Relaxed structures: GeSi3

Hydrostatic pressure was applied to GeSi3. The atoms and the lattice relaxed at each pressure.

GeSi3 (P3m1), relaxed in r2SCAN (VASP):
{"group": "P3m1", "cell": {"a": 3.866, "c": 6.392}, "sites": [["Ge", "1a", 0, 0, 0.9367], ["Si", "1a", 0, 0, 0.5591], ["Si", "1c", "2/3", "1/3", 0.067], ["Si", "1c", "2/3", "1/3", 0.4372]]}

GeSi3 (P3m1), at 2 GPa, relaxed in r2SCAN (VASP):
{"group": "P3m1", "cell": {"a": 3.838, "c": 6.349}, "sites": [["Ge", "1a", 0, 0, 0.9365], ["Si", "1a", 0, 0, 0.5592], ["Si", "1c", "2/3", "1/3", 0.0671], ["Si", "1c", "2/3", "1/3", 0.4372]]}

GeSi3 (P3m1), at 2 GPa, relaxed in PBEsol (VASP):
{"group": "P3m1", "cell": {"a": 3.834, "c": 6.338}, "sites": [["Ge", "1a", 0, 0, 0.9365], ["Si", "1a", 0, 0, 0.5591], ["Si", "1c", "2/3", "1/3", 0.067], ["Si", "1c", "2/3", "1/3", 0.4374]]}

GeSi3 (P3m1), at 2 GPa, relaxed in LDA (SIESTA):
{"group": "P3m1", "cell": {"a": 3.824, "c": 6.318}, "sites": [["Ge", "1a", 0, 0, 0.9364], ["Si", "1a", 0, 0, 0.5587], ["Si", "1c", "2/3", "1/3", 0.0673], ["Si", "1c", "2/3", "1/3", 0.4376]]}

GeSi3 (P3m1), at 4 GPa, relaxed in r2SCAN (VASP):
{"group": "P3m1", "cell": {"a": 3.813, "c": 6.31}, "sites": [["Ge", "1a", 0, 0, 0.9364], ["Si", "1a", 0, 0, 0.5593], ["Si", "1c", "2/3", "1/3", 0.0671], ["Si", "1c", "2/3", "1/3", 0.4373]]}

GeSi3 (P3m1), at 4 GPa, relaxed in PBEsol (VASP):
{"group": "P3m1", "cell": {"a": 3.808, "c": 6.297}, "sites": [["Ge", "1a", 0, 0, 0.9363], ["Si", "1a", 0, 0, 0.5592], ["Si", "1c", "2/3", "1/3", 0.067], ["Si", "1c", "2/3", "1/3", 0.4374]]}

GeSi3 (P3m1), at 4 GPa, relaxed in LDA (SIESTA):
{"group": "P3m1", "cell": {"a": 3.799, "c": 6.278}, "sites": [["Ge", "1a", 0, 0, 0.9363], ["Si", "1a", 0, 0, 0.5588], ["Si", "1c", "2/3", "1/3", 0.0673], ["Si", "1c", "2/3", "1/3", 0.4376]]}

GeSi3 (P3m1), at 8 GPa, relaxed in r2SCAN (VASP):
{"group": "P3m1", "cell": {"a": 3.769, "c": 6.24}, "sites": [["Ge", "1a", 0, 0, 0.9361], ["Si", "1a", 0, 0, 0.5594], ["Si", "1c", "2/3", "1/3", 0.0672], ["Si", "1c", "2/3", "1/3", 0.4373]]}

GeSi3 (P3m1), at 8 GPa, relaxed in PBEsol (VASP):
{"group": "P3m1", "cell": {"a": 3.762, "c": 6.226}, "sites": [["Ge", "1a", 0, 0, 0.9361], ["Si", "1a", 0, 0, 0.5594], ["Si", "1c", "2/3", "1/3", 0.0671], ["Si", "1c", "2/3", "1/3", 0.4374]]}

GeSi3 (P3m1), at 8 GPa, relaxed in LDA (SIESTA):
{"group": "P3m1", "cell": {"a": 3.754, "c": 6.209}, "sites": [["Ge", "1a", 0, 0, 0.936], ["Si", "1a", 0, 0, 0.5589], ["Si", "1c", "2/3", "1/3", 0.0675], ["Si", "1c", "2/3", "1/3", 0.4376]]}
